Relaxed structures: BaAlBO3F2

The amount of La in BaAlBO3F2 was varied, by putting it in place of one Ba atom in cells of 48 and 32 atoms. In each cell the atoms and the lattice relaxed.

La substituting for Ba in BaAlBO3F2 (P-62c), 16.7% La, spin-polarized, relaxed in r2SCAN (VASP):
{"group": "P312", "cell": {"a": 8.452, "c": 9.315}, "sites": [["Al", "6l", 0.3317, 0.0003, 0.7485], ["B", "6l", 0.3347, 0.0011, 0.252], ["Ba", "1a", 0, 0, 0], ["Ba", "1c", "1/3", "2/3", 0], ["Ba", "1d", "1/3", "2/3", 0.5], ["Ba", "1e", "2/3", "1/3", 0], ["Ba", "1f", "2/3", "1/3", 0.5], ["F", "6l", 0.0003, 0.3268, 0.5503], ["F", "6l", 0.0004, 0.3339, 0.9461], ["La", "1b", 0, 0, 0.5], ["O", "6l", 0.0895, 0.2364, 0.2502], ["O", "6l", 0.0956, 0.5214, 0.2539], ["O", "6l", 0.4316, 0.1886, 0.251]]}

La substituting for Ba in BaAlBO3F2 (P-62c), 16.7% La, spin-polarized, relaxed in PBEsol (GPAW):
{"group": "P312", "cell": {"a": 8.421, "c": 9.236}, "sites": [["Al", "6l", 0.0007, 0.3318, 0.7474], ["B", "6l", 0.3346, 0.0021, 0.254], ["Ba", "1a", 0, 0, 0], ["Ba", "1c", "1/3", "2/3", 0], ["Ba", "1d", "1/3", "2/3", 0.5], ["Ba", "1e", "2/3", "1/3", 0], ["Ba", "1f", "2/3", "1/3", 0.5], ["F", "6l", 0.003, 0.3332, 0.9473], ["F", "6l", 0.3269, 0.0003, 0.5465], ["La", "1b", 0, 0, 0.5], ["O", "6l", 0.084, 0.2294, 0.255], ["O", "6l", 0.1, 0.5214, 0.2544], ["O", "6l", 0.4366, 0.1906, 0.2512]]}

La substituting for Ba in BaAlBO3F2 (P-62c), 25% La, spin-polarized, relaxed in r2SCAN (VASP):
{"group": "P321", "cell": {"a": 4.877, "c": 18.512}, "sites": [["Al", "2d", "1/3", "2/3", 0.1198], ["Al", "2d", "1/3", "2/3", 0.6265], ["B", "2d", "1/3", "2/3", 0.3735], ["B", "2d", "1/3", "2/3", 0.8806], ["Ba", "1b", 0, 0, 0.5], ["Ba", "2c", 0, 0, 0.2471], ["F", "2d", "1/3", "2/3", 0.0203], ["F", "2d", "1/3", "2/3", 0.219], ["F", "2d", "1/3", "2/3", 0.527], ["F", "2d", "1/3", "2/3", 0.726], ["La", "1a", 0, 0, 0], ["O", "6g", 0.0551, 0.6733, 0.3735], ["O", "6g", 0.056, 0.6768, 0.8802]]}

La substituting for Ba in BaAlBO3F2 (P-62c), 25% La, spin-polarized, relaxed in PBEsol (GPAW):
{"group": "P321", "cell": {"a": 4.854, "c": 18.417}, "sites": [["Al", "2d", "1/3", "2/3", 0.1194], ["Al", "2d", "1/3", "2/3", 0.6267], ["B", "2d", "1/3", "2/3", 0.3733], ["B", "2d", "1/3", "2/3", 0.8824], ["Ba", "1b", 0, 0, 0.5], ["Ba", "2c", 0, 0, 0.247], ["F", "2d", "1/3", "2/3", 0.019], ["F", "2d", "1/3", "2/3", 0.2192], ["F", "2d", "1/3", "2/3", 0.5262], ["F", "2d", "1/3", "2/3", 0.7272], ["La", "1a", 0, 0, 0], ["O", "6g", 0.0579, 0.6823, 0.3732], ["O", "6g", 0.0589, 0.6873, 0.8813]]}
